Relaxed structures: SnSi6C3Ge4

In SnSi6C3Ge4, every Sn atom was replaced by Nb, Hf, Ta or Pb. Each began in the structure of SnSi6C3Ge4, and the atoms and the lattice relaxed within its symmetry.

SnSi6C3Ge4 (R3m), relaxed in PBEsol (VASP):
{"group": "R3m", "cell": {"a": 3.614, "c": 63.112}, "sites": [["C", "3a", 0, 0, 0.111], ["C", "3a", 0, 0, 0.2546], ["C", "3a", 0, 0, 0.9596], ["Ge", "3a", 0, 0, 0.391], ["Ge", "3a", 0, 0, 0.5422], ["Ge", "3a", 0, 0, 0.6718], ["Ge", "3a", 0, 0, 0.823], ["Si", "3a", 0, 0, 0.1408], ["Si", "3a", 0, 0, 0.2845], ["Si", "3a", 0, 0, 0.5799], ["Si", "3a", 0, 0, 0.7092], ["Si", "3a", 0, 0, 0.8604], ["Si", "3a", 0, 0, 0.9896], ["Sn", "3a", 0, 0, 0.4326]]}

NbSi6C3Ge4 (R3m), relaxed in PBEsol (VASP):
{"group": "R3m", "cell": {"a": 3.51, "c": 64.31}, "sites": [["C", "3a", 0, 0, 0.1104], ["C", "3a", 0, 0, 0.2546], ["C", "3a", 0, 0, 0.959], ["Ge", "3a", 0, 0, 0.3936], ["Ge", "3a", 0, 0, 0.5428], ["Ge", "3a", 0, 0, 0.6721], ["Ge", "3a", 0, 0, 0.8233], ["Nb", "3a", 0, 0, 0.4338], ["Si", "3a", 0, 0, 0.1393], ["Si", "3a", 0, 0, 0.284], ["Si", "3a", 0, 0, 0.5797], ["Si", "3a", 0, 0, 0.7089], ["Si", "3a", 0, 0, 0.8598], ["Si", "3a", 0, 0, 0.9885]]}

HfSi6C3Ge4 (R3m), relaxed in PBEsol (VASP):
{"group": "R3m", "cell": {"a": 3.557, "c": 64.263}, "sites": [["C", "3a", 0, 0, 0.0411], ["C", "3a", 0, 0, 0.7455], ["C", "3a", 0, 0, 0.8886], ["Ge", "3a", 0, 0, 0.1764], ["Ge", "3a", 0, 0, 0.3285], ["Ge", "3a", 0, 0, 0.4574], ["Ge", "3a", 0, 0, 0.6077], ["Hf", "3a", 0, 0, 0.5655], ["Si", "3a", 0, 0, 0.0116], ["Si", "3a", 0, 0, 0.1398], ["Si", "3a", 0, 0, 0.2916], ["Si", "3a", 0, 0, 0.4203], ["Si", "3a", 0, 0, 0.7161], ["Si", "3a", 0, 0, 0.8598]]}

TaSi6C3Ge4 (R3m), relaxed in PBEsol (VASP):
{"group": "R3m", "cell": {"a": 3.514, "c": 64.116}, "sites": [["C", "3a", 0, 0, 0.1101], ["C", "3a", 0, 0, 0.2546], ["C", "3a", 0, 0, 0.9592], ["Ge", "3a", 0, 0, 0.3935], ["Ge", "3a", 0, 0, 0.5427], ["Ge", "3a", 0, 0, 0.6722], ["Ge", "3a", 0, 0, 0.8232], ["Si", "3a", 0, 0, 0.1392], ["Si", "3a", 0, 0, 0.2841], ["Si", "3a", 0, 0, 0.5798], ["Si", "3a", 0, 0, 0.7091], ["Si", "3a", 0, 0, 0.8597], ["Si", "3a", 0, 0, 0.9888], ["Ta", "3a", 0, 0, 0.4337]]}

PbSi6C3Ge4 (R3m), relaxed in PBEsol (VASP):
{"group": "R3m", "cell": {"a": 3.644, "c": 63.442}, "sites": [["C", "3a", 0, 0, 0.0406], ["C", "3a", 0, 0, 0.7453], ["C", "3a", 0, 0, 0.8876], ["Ge", "3a", 0, 0, 0.1763], ["Ge", "3a", 0, 0, 0.329], ["Ge", "3a", 0, 0, 0.4575], ["Ge", "3a", 0, 0, 0.6104], ["Pb", "3a", 0, 0, 0.5678], ["Si", "3a", 0, 0, 0.0108], ["Si", "3a", 0, 0, 0.139], ["Si", "3a", 0, 0, 0.2917], ["Si", "3a", 0, 0, 0.42], ["Si", "3a", 0, 0, 0.7157], ["Si", "3a", 0, 0, 0.8583]]}
